Relaxed structures: Ta3Mo2

Films of Ta3Mo2 with (110) faces were cut to different thicknesses. Each has the bulk's composition, and bare surfaces. The in-plane lattice was held at the bulk's, and all atoms relaxed.

The (110) surface of Ta3Mo2 (I4/mmm), 4.5 Å film, relaxed in r2SCAN:
10
Lattice="8.4223 0.0033 0 -1.2393 4.3944 0 0 0 15.2684" pbc="T T F"
Mo 1.565 0.441 6.551
Ta 4.797 1.353 6.602
Ta -0.62 2.197 6.622
Ta 2.386 3.045 6.602
Mo 5.618 3.956 6.551
Ta 0 0 8.647
Ta 3.006 0.848 8.667
Mo 6.237 1.759 8.717
Mo 0.946 2.639 8.717
Ta 4.177 3.55 8.667

The (110) surface of Ta3Mo2 (I4/mmm), 4.5 Å film, relaxed in PBEsol:
10
Lattice="8.3573 0.0001 0 -1.2314 4.3663 0 0 0 15.2684" pbc="T T F"
Mo 1.555 0.439 6.566
Ta 4.749 1.339 6.598
Ta -0.616 2.183 6.623
Ta 2.377 3.027 6.598
Mo 5.571 3.928 6.566
Ta 0 0 8.646
Ta 2.993 0.844 8.67
Mo 6.187 1.745 8.702
Mo 0.939 2.622 8.702
Ta 4.133 3.522 8.67

The (110) surface of Ta3Mo2 (I4/mmm), 6.8 Å film, relaxed in r2SCAN:
15
Lattice="8.4223 0.0033 0 -1.2393 4.3944 0 0 0 17.5368" pbc="T T F"
Mo 1.576 0.444 6.519
Ta 4.78 1.348 6.533
Ta 2.403 3.05 6.533
Mo 5.607 3.953 6.519
Ta -0.62 2.197 6.589
Ta 0 0 8.768
Ta 3.059 0.863 8.768
Mo 6.233 1.758 8.768
Mo 0.95 2.64 8.768
Ta 4.124 3.535 8.768
Ta -0.62 2.197 10.948
Mo 1.576 0.444 11.018
Ta 4.78 1.348 11.003
Ta 2.403 3.05 11.003
Mo 5.607 3.953 11.018

The (110) surface of Ta3Mo2 (I4/mmm), 6.8 Å film, relaxed in PBEsol:
15
Lattice="8.3573 0.0001 0 -1.2314 4.3663 0 0 0 17.5368" pbc="T T F"
Mo 1.563 0.441 6.541
Ta 4.735 1.335 6.542
Ta 2.39 3.031 6.542
Mo 5.563 3.926 6.541
Ta -0.616 2.183 6.593
Ta 0 0 8.768
Ta 3.038 0.857 8.768
Mo 6.183 1.744 8.768
Mo 0.943 2.623 8.768
Ta 4.088 3.51 8.768
Ta -0.616 2.183 10.943
Mo 1.563 0.441 10.995
Ta 4.735 1.335 10.995
Ta 2.39 3.031 10.995
Mo 5.563 3.926 10.995

The (110) surface of Ta3Mo2 (I4/mmm), 9.1 Å film, relaxed in r2SCAN:
20
Lattice="8.4223 0.0033 0 -1.2393 4.3944 0 0 0 19.8052" pbc="T T F"
Mo 1.567 0.442 6.511
Mo 5.617 3.956 6.511
Ta 4.789 1.35 6.563
Ta -0.62 2.197 6.6
Ta 2.394 3.047 6.563
Ta 0 0 8.748
Ta 3.06 0.863 8.748
Ta 4.123 3.535 8.748
Mo 6.243 1.76 8.76
Mo 0.94 2.637 8.76
Mo 1.56 0.44 11.046
Mo 5.623 3.958 11.046
Ta 4.742 1.337 11.057
Ta -0.62 2.197 11.057
Ta 2.441 3.06 11.057
Ta 0 0 13.205
Ta 3.014 0.85 13.243
Ta 4.169 3.548 13.243
Mo 6.236 1.759 13.294
Mo 0.947 2.639 13.294

The (110) surface of Ta3Mo2 (I4/mmm), 9.1 Å film, relaxed in PBEsol:
20
Lattice="8.3573 0.0001 0 -1.2314 4.3663 0 0 0 19.8052" pbc="T T F"
Mo 1.552 0.438 6.545
Mo 5.574 3.929 6.545
Ta 4.741 1.337 6.573
Ta -0.616 2.183 6.612
Ta 2.385 3.029 6.573
Ta 0 0 8.757
Ta 3.041 0.857 8.754
Mo 6.193 1.746 8.766
Mo 0.933 2.62 8.766
Ta 4.085 3.509 8.754
Mo 1.549 0.437 11.039
Ta -0.616 2.183 11.048
Mo 5.577 3.93 11.039
Ta 4.701 1.326 11.051
Ta 2.425 3.041 11.051
Ta 0 0 13.193
Ta 3.001 0.846 13.233
Ta 4.125 3.52 13.233
Mo 6.19 1.746 13.26
Mo 0.936 2.621 13.26
